Tetragonal La3LuCu4O4 from first principles

La3LuCu4O4 was modelled from LaAgO (P4/nmm) by replacing 25% of the La by Lu in an ordered pattern, then replacing Ag by Cu.

How was it computed?
The DFT code relaxed the cell in r2SCAN, with the DFT code's soft PAW datasets, plane waves to 500 eV, Gaussian smearing of 0.1 eV. A copy was also relaxed with PBEsol and the machine-learned potential SevenNet-l3i5.

Computing times, on virtual CPUs of a shared AMD EPYC server
Method | k-points | One run
r2SCAN | 6×6×6 | 84 s on 1 CPU
PBEsol | 6×6×6 | 71 s on 1 CPU
r2SCAN+D3(BJ) | 6×6×6 | 68 s on 1 CPU
SevenNet-l3i5 | n/a | under 1 s on 1 CPU
One run is the wall time to compute the 12-atom cell from scratch, at fixed geometry with those k-points, plus any analysis of its bands, orbitals and charges, which differs between methods.

A machine-learned potential finds that this structure, once disturbed, distorts and gains at least 86 meV per atom. The density of states is a broadened average over interpolated bands, and can be 20% or more from the value at the Fermi level itself.

Where are the atoms?
The crystal is tetragonal (I4mm). Its primitive cell in extended XYZ format, in Å:
12
Lattice="-3.8884 3.8884 0 -3.8884 -3.8884 0 3.8884 0 7.4806" pbc="T T T"
O -3.911 0 7.411
O 0.023 0 7.411
O -1.944 1.967 7.411
O -1.944 -1.967 7.411
Cu -5.833 0 3.689
Cu -1.944 0 3.215
Cu 0 1.944 4.147
Cu 0 -1.944 4.147
Lu 1.944 0 6.419
La -1.944 0 6.105
La -3.888 -1.944 1.239
La -3.888 1.944 1.239

What does the calculation predict?
Property | r2SCAN | PBEsol | SevenNet-l3i5
Formation energy (eV/atom) | −1.899 | −1.765 | −1.776
Volume per atom (Å³) | 18.85 | 18.23 | 19.73
Density of states within 0.4 eV of E_F (states/eV per atom) | 0.20 | 0.22 | n/a
Highest phonon at Γ (cm⁻¹) | 587 | 586 | 562

It has no band gap in r2SCAN.

What is known of its stability?
At 0 K, r2SCAN finds it unstable, with imaginary vibration at the zone centre (down to 57i cm⁻¹).